Relaxed structures: Ta3NbS8

Sheets with different numbers of (0001) layers were taken from layered Ta3NbS8, stacked as in the bulk. Each sheet stands free in vacuum, and its atoms and in-plane lattice relaxed.

A sheet of Ta3NbS8 (P-3m1), 1 layer, relaxed in r2SCAN+D3(BJ):
12
Lattice="6.7472 0 0 -3.3736 5.8433 0 0 0 16.0864" pbc="T T F"
S 1.7 0.981 6.523
S 5.048 0.981 6.523
S 0 3.896 6.529
S 3.374 3.881 6.523
Nb 0 0 8.043
Ta 3.374 0 8.043
Ta -1.687 2.922 8.043
Ta 1.687 2.922 8.043
S 3.374 1.948 9.557
S 0 1.963 9.563
S -1.674 4.862 9.563
S 1.674 4.862 9.563

A sheet of Ta3NbS8 (P-3m1), 1 layer, relaxed in rVV10:
12
Lattice="6.8205 0 0 -3.4103 5.9067 0 0 0 16.0864" pbc="T T F"
S 1.717 0.991 6.501
S 5.103 0.991 6.501
S 0 3.938 6.506
S 3.41 3.924 6.501
Nb 0 0 8.043
Ta 3.41 0 8.043
Ta -1.705 2.953 8.043
Ta 1.705 2.953 8.043
S 0 1.983 9.585
S 3.41 1.969 9.58
S -1.693 4.915 9.585
S 1.693 4.915 9.585

A sheet of Ta3NbS8 (P-3m1), 2 layers, relaxed in r2SCAN+D3(BJ):
24
Lattice="6.7401 0 0 -3.37 5.8371 0 0 0 22.0452" pbc="T T F"
S 1.697 0.98 6.531
S 5.043 0.98 6.531
S 0 3.891 6.536
S 3.37 3.877 6.531
Nb 0 0 8.055
Ta 3.37 0.001 8.053
Ta 1.686 2.918 8.053
Ta 5.054 2.918 8.053
S 3.37 1.946 9.565
S 0 1.96 9.571
S -1.673 4.857 9.571
S 1.673 4.857 9.571
S 1.697 0.98 12.474
S 5.043 0.98 12.474
S 0 3.891 12.48
S 3.37 3.877 12.474
Nb 0 0 13.99
Ta -1.684 2.919 13.992
Ta 1.684 2.919 13.992
Ta 0 5.836 13.992
S 3.37 1.946 15.509
S 0 1.96 15.515
S -1.673 4.857 15.515
S 1.673 4.857 15.515

A sheet of Ta3NbS8 (P-3m1), 2 layers, relaxed in rVV10:
24
Lattice="6.8184 0 0 -3.4092 5.9049 0 0 0 22.0452" pbc="T T F"
S 1.716 0.991 6.492
S 5.102 0.991 6.492
S 0 3.937 6.497
S 3.409 3.923 6.492
Nb 0 0 8.038
Ta 3.409 0.001 8.037
Ta 1.706 2.952 8.037
Ta 5.113 2.952 8.037
S 0 1.981 9.578
S 3.409 1.968 9.573
S -1.693 4.914 9.578
S 1.693 4.914 9.578
S 1.716 0.991 12.467
S 5.102 0.991 12.467
S 0 3.937 12.472
S 3.409 3.924 12.467
Nb 0 0 14.007
Ta -1.704 2.953 14.008
Ta 1.704 2.953 14.008
Ta 0 5.904 14.008
S 3.409 1.968 15.548
S 0 1.981 15.553
S -1.693 4.914 15.553
S 1.693 4.914 15.553

A sheet of Ta3NbS8 (P-3m1), 3 layers, relaxed in r2SCAN+D3(BJ):
36
Lattice="6.7377 0 0 -3.3689 5.8351 0 0 0 28.0041" pbc="T T F"
S 1.697 0.98 6.529
S 5.041 0.98 6.529
S 0 3.89 6.535
S 3.369 3.876 6.529
Nb 0 0 8.054
Ta 3.369 0.001 8.052
Ta 1.685 2.917 8.052
Ta 5.052 2.917 8.052
S 3.369 1.945 9.565
S 0 1.959 9.571
S -1.672 4.855 9.571
S 1.672 4.855 9.571
S 1.696 0.979 12.482
S 5.041 0.979 12.482
S 0 3.89 12.489
S 3.369 3.876 12.482
Nb 0 0 14.002
Ta 3.369 0 14.002
Ta -1.684 2.918 14.002
Ta 1.684 2.918 14.002
S 3.369 1.945 15.515
S 0 1.959 15.522
S -1.673 4.856 15.522
S 1.673 4.856 15.522
S 1.697 0.98 18.433
S 5.041 0.98 18.433
S 0 3.89 18.439
S 3.369 3.876 18.433
Nb 0 0 19.95
Ta -1.684 2.918 19.952
Ta 1.684 2.918 19.952
Ta 0 5.834 19.952
S 3.369 1.945 21.469
S 0 1.959 21.475
S -1.672 4.856 21.475
S 1.672 4.856 21.475

A sheet of Ta3NbS8 (P-3m1), 3 layers, relaxed in rVV10:
36
Lattice="6.8183 0 0 -3.4091 5.9048 0 0 0 28.0041" pbc="T T F"
S 1.716 0.991 6.492
S 5.102 0.991 6.492
S 0 3.937 6.497
S 3.409 3.923 6.492
Nb 0 0 8.039
Ta 3.409 0.001 8.037
Ta 1.705 2.952 8.037
Ta 5.113 2.952 8.037
S 0 1.981 9.578
S 3.409 1.968 9.573
S -1.693 4.914 9.578
S 1.693 4.914 9.578
S 1.716 0.99 12.459
S 5.103 0.99 12.459
S 0 3.937 12.465
S 3.409 3.924 12.459
Nb 0 0 14.002
Ta 3.409 0 14.002
Ta -1.705 2.952 14.002
Ta 1.705 2.952 14.002
S 0 1.981 15.545
S 3.409 1.968 15.539
S -1.694 4.914 15.545
S 1.694 4.914 15.545
S 1.716 0.991 18.426
S 5.102 0.991 18.426
S 0 3.937 18.431
S 3.409 3.923 18.426
Nb 0 0 19.965
Ta -1.704 2.953 19.967
Ta 1.704 2.953 19.967
Ta 0 5.904 19.967
S 0 1.981 21.512
S 3.409 1.968 21.507
S -1.693 4.914 21.512
S 1.693 4.914 21.512
